Relaxed structures: Hf2ZrRhAu2Al3

In Hf2ZrRhAu2Al3, one Zr atom in 4 was replaced by Sc, Ti or Ta. All runs used one cell of 36 atoms, in which the atoms and the lattice relaxed.

Hf2ZrRhAu2Al3 (Amm2), relaxed in r2SCAN+D3(BJ)-ATM:
{"group": "Amm2", "cell": {"a": 4.095, "b": 11.631, "c": 6.677}, "sites": [["Al", "2b", 0.5, 0, 0.9633], ["Al", "4e", 0.5, 0.1191, 0.3242], ["Au", "4e", 0.5, 0.1686, 0.7046], ["Hf", "4d", 0, 0.2052, 0.9988], ["Rh", "2a", 0, 0, 0.1991], ["Zr", "2a", 0, 0, 0.6166]]}

Sc substituting for Zr in Hf2ZrRhAu2Al3 (Amm2), 1 in 4, relaxed in r2SCAN:
{"group": "Amm2", "cell": {"a": 11.634, "b": 8.226, "c": 13.397}, "sites": [["Al", "4d", 0, 0.2496, 0.0178], ["Al", "4e", 0.5, 0.2492, 0.2685], ["Al", "8f", 0.1192, 0.2498, 0.3378], ["Al", "8f", 0.3811, 0.2497, 0.088], ["Au", "8f", 0.1682, 0.2497, 0.1474], ["Au", "8f", 0.3317, 0.2498, 0.8979], ["Hf", "4c", 0.2041, 0, 0.0005], ["Hf", "4c", 0.2044, 0, 0.4999], ["Hf", "4c", 0.2937, 0, 0.2505], ["Hf", "4c", 0.2947, 0, 0.7514], ["Rh", "2a", 0, 0, 0.401], ["Rh", "2a", 0, 0, 0.8992], ["Rh", "2b", 0.5, 0, 0.1505], ["Rh", "2b", 0.5, 0, 0.6514], ["Sc", "2a", 0, 0, 0.1924], ["Zr", "2a", 0, 0, 0.691], ["Zr", "2b", 0.5, 0, 0.4422], ["Zr", "2b", 0.5, 0, 0.9417]]}

Sc substituting for Zr in Hf2ZrRhAu2Al3 (Amm2), 1 in 4, relaxed in PBEsol:
{"group": "Amm2", "cell": {"a": 11.598, "b": 8.154, "c": 13.356}, "sites": [["Al", "4d", 0, 0.2496, 0.0185], ["Al", "4e", 0.5, 0.2494, 0.2692], ["Al", "8f", 0.1196, 0.2497, 0.3375], ["Al", "8f", 0.3808, 0.2498, 0.0876], ["Au", "8f", 0.1682, 0.2498, 0.1474], ["Au", "8f", 0.3317, 0.2499, 0.8979], ["Hf", "4c", 0.2042, 0, 0.0004], ["Hf", "4c", 0.2042, 0, 0.4999], ["Hf", "4c", 0.2941, 0, 0.2504], ["Hf", "4c", 0.2948, 0, 0.7513], ["Rh", "2a", 0, 0, 0.401], ["Rh", "2a", 0, 0, 0.899], ["Rh", "2b", 0.5, 0, 0.1506], ["Rh", "2b", 0.5, 0, 0.6512], ["Sc", "2a", 0, 0, 0.1925], ["Zr", "2a", 0, 0, 0.6913], ["Zr", "2b", 0.5, 0, 0.4425], ["Zr", "2b", 0.5, 0, 0.9419]]}

Sc substituting for Zr in Hf2ZrRhAu2Al3 (Amm2), 1 in 4, relaxed in r2SCAN+D3(BJ)-ATM:
{"group": "Amm2", "cell": {"a": 11.602, "b": 8.202, "c": 13.361}, "sites": [["Al", "4d", 0, 0.2496, 0.0178], ["Al", "4e", 0.5, 0.2492, 0.2685], ["Al", "8f", 0.1192, 0.2498, 0.3378], ["Al", "8f", 0.3811, 0.2497, 0.0881], ["Au", "8f", 0.1681, 0.2496, 0.1474], ["Au", "8f", 0.3318, 0.2498, 0.898], ["Hf", "4c", 0.2043, 0, 0.0006], ["Hf", "4c", 0.2046, 0, 0.5001], ["Hf", "4c", 0.2935, 0, 0.2506], ["Hf", "4c", 0.2944, 0, 0.7515], ["Rh", "2a", 0, 0, 0.4009], ["Rh", "2a", 0, 0, 0.8991], ["Rh", "2b", 0.5, 0, 0.1505], ["Rh", "2b", 0.5, 0, 0.6513], ["Sc", "2a", 0, 0, 0.1922], ["Zr", "2a", 0, 0, 0.6909], ["Zr", "2b", 0.5, 0, 0.4421], ["Zr", "2b", 0.5, 0, 0.9415]]}

Ti substituting for Zr in Hf2ZrRhAu2Al3 (Amm2), 1 in 4, relaxed in r2SCAN:
{"group": "Amm2", "cell": {"a": 11.614, "b": 8.19, "c": 13.381}, "sites": [["Al", "4d", 0, 0.2476, 0.018], ["Al", "4e", 0.5, 0.2496, 0.7686], ["Al", "8f", 0.1187, 0.2486, 0.3369], ["Al", "8f", 0.3799, 0.2497, 0.0885], ["Au", "8f", 0.1657, 0.246, 0.1479], ["Au", "8f", 0.331, 0.2498, 0.8981], ["Hf", "4c", 0.2034, 0, 0.0005], ["Hf", "4c", 0.2037, 0, 0.501], ["Hf", "4c", 0.2934, 0, 0.7506], ["Hf", "4c", 0.2935, 0, 0.251], ["Rh", "2a", 0, 0, 0.3967], ["Rh", "2a", 0, 0, 0.8974], ["Rh", "2b", 0.5, 0, 0.1511], ["Rh", "2b", 0.5, 0, 0.6503], ["Ti", "2a", 0, 0, 0.1957], ["Zr", "2a", 0, 0, 0.6904], ["Zr", "2b", 0.5, 0, 0.4423], ["Zr", "2b", 0.5, 0, 0.9422]]}

Ti substituting for Zr in Hf2ZrRhAu2Al3 (Amm2), 1 in 4, relaxed in PBEsol:
{"group": "Amm2", "cell": {"a": 11.578, "b": 8.122, "c": 13.338}, "sites": [["Al", "4d", 0, 0.2474, 0.0187], ["Al", "4e", 0.5, 0.2497, 0.7693], ["Al", "8f", 0.119, 0.2484, 0.3366], ["Al", "8f", 0.3796, 0.2497, 0.0881], ["Au", "8f", 0.1658, 0.2461, 0.1479], ["Au", "8f", 0.331, 0.2498, 0.8981], ["Hf", "4c", 0.2032, 0, 0.0003], ["Hf", "4c", 0.2035, 0, 0.501], ["Hf", "4c", 0.2937, 0, 0.7505], ["Hf", "4c", 0.2937, 0, 0.2509], ["Rh", "2a", 0, 0, 0.3972], ["Rh", "2a", 0, 0, 0.8973], ["Rh", "2b", 0.5, 0, 0.151], ["Rh", "2b", 0.5, 0, 0.6502], ["Ti", "2a", 0, 0, 0.1957], ["Zr", "2a", 0, 0, 0.6906], ["Zr", "2b", 0.5, 0, 0.4426], ["Zr", "2b", 0.5, 0, 0.9425]]}

Ti substituting for Zr in Hf2ZrRhAu2Al3 (Amm2), 1 in 4, relaxed in r2SCAN+D3(BJ)-ATM:
{"group": "Amm2", "cell": {"a": 11.581, "b": 8.168, "c": 13.344}, "sites": [["Al", "4d", 0, 0.2476, 0.018], ["Al", "4e", 0.5, 0.2496, 0.7686], ["Al", "8f", 0.1187, 0.2485, 0.337], ["Al", "8f", 0.3799, 0.2497, 0.0885], ["Au", "8f", 0.1656, 0.246, 0.1479], ["Au", "8f", 0.3311, 0.2498, 0.8981], ["Hf", "4c", 0.2036, 0, 0.0006], ["Hf", "4c", 0.2039, 0, 0.5011], ["Hf", "4c", 0.2932, 0, 0.7507], ["Hf", "4c", 0.2933, 0, 0.2511], ["Rh", "2a", 0, 0, 0.3967], ["Rh", "2a", 0, 0, 0.8973], ["Rh", "2b", 0.5, 0, 0.151], ["Rh", "2b", 0.5, 0, 0.6502], ["Ti", "2a", 0, 0, 0.1954], ["Zr", "2a", 0, 0, 0.6903], ["Zr", "2b", 0.5, 0, 0.4422], ["Zr", "2b", 0.5, 0, 0.942]]}

Ta substituting for Zr in Hf2ZrRhAu2Al3 (Amm2), 1 in 4, relaxed in r2SCAN:
{"group": "Amm2", "cell": {"a": 11.622, "b": 8.194, "c": 13.365}, "sites": [["Al", "4d", 0, 0.2474, 0.0186], ["Al", "4e", 0.5, 0.2493, 0.7686], ["Al", "8f", 0.1186, 0.249, 0.3368], ["Al", "8f", 0.3797, 0.2498, 0.0884], ["Au", "8f", 0.166, 0.2469, 0.1479], ["Au", "8f", 0.3307, 0.25, 0.8979], ["Hf", "4c", 0.2035, 0, 0.0007], ["Hf", "4c", 0.2039, 0, 0.5013], ["Hf", "4c", 0.2942, 0, 0.7499], ["Hf", "4c", 0.2945, 0, 0.2512], ["Rh", "2a", 0, 0, 0.396], ["Rh", "2a", 0, 0, 0.8981], ["Rh", "2b", 0.5, 0, 0.1512], ["Rh", "2b", 0.5, 0, 0.65], ["Ta", "2a", 0, 0, 0.195], ["Zr", "2a", 0, 0, 0.6912], ["Zr", "2b", 0.5, 0, 0.4425], ["Zr", "2b", 0.5, 0, 0.9425]]}

Ta substituting for Zr in Hf2ZrRhAu2Al3 (Amm2), 1 in 4, relaxed in PBEsol:
{"group": "Amm2", "cell": {"a": 11.584, "b": 8.128, "c": 13.322}, "sites": [["Al", "4d", 0, 0.2474, 0.019], ["Al", "4e", 0.5, 0.2494, 0.7693], ["Al", "8f", 0.119, 0.2492, 0.3365], ["Al", "8f", 0.3795, 0.2498, 0.088], ["Au", "8f", 0.1661, 0.2469, 0.1479], ["Au", "8f", 0.3307, 0.25, 0.8979], ["Hf", "4c", 0.2033, 0, 0.0006], ["Hf", "4c", 0.2037, 0, 0.5014], ["Hf", "4c", 0.2945, 0, 0.7499], ["Hf", "4c", 0.2947, 0, 0.2512], ["Rh", "2a", 0, 0, 0.3963], ["Rh", "2a", 0, 0, 0.8981], ["Rh", "2b", 0.5, 0, 0.1511], ["Rh", "2b", 0.5, 0, 0.6499], ["Ta", "2a", 0, 0, 0.1953], ["Zr", "2a", 0, 0, 0.6914], ["Zr", "2b", 0.5, 0, 0.4427], ["Zr", "2b", 0.5, 0, 0.9428]]}

Ta substituting for Zr in Hf2ZrRhAu2Al3 (Amm2), 1 in 4, relaxed in r2SCAN+D3(BJ)-ATM:
{"group": "Amm2", "cell": {"a": 11.589, "b": 8.173, "c": 13.328}, "sites": [["Al", "4d", 0, 0.2474, 0.0185], ["Al", "4e", 0.5, 0.2493, 0.7686], ["Al", "8f", 0.1186, 0.249, 0.3368], ["Al", "8f", 0.3798, 0.2498, 0.0884], ["Au", "8f", 0.166, 0.2469, 0.1479], ["Au", "8f", 0.3307, 0.25, 0.8979], ["Hf", "4c", 0.2037, 0, 0.0008], ["Hf", "4c", 0.2041, 0, 0.5014], ["Hf", "4c", 0.294, 0, 0.75], ["Hf", "4c", 0.2943, 0, 0.2513], ["Rh", "2a", 0, 0, 0.3961], ["Rh", "2a", 0, 0, 0.8981], ["Rh", "2b", 0.5, 0, 0.1511], ["Rh", "2b", 0.5, 0, 0.6499], ["Ta", "2a", 0, 0, 0.1947], ["Zr", "2a", 0, 0, 0.6911], ["Zr", "2b", 0.5, 0, 0.4424], ["Zr", "2b", 0.5, 0, 0.9423]]}
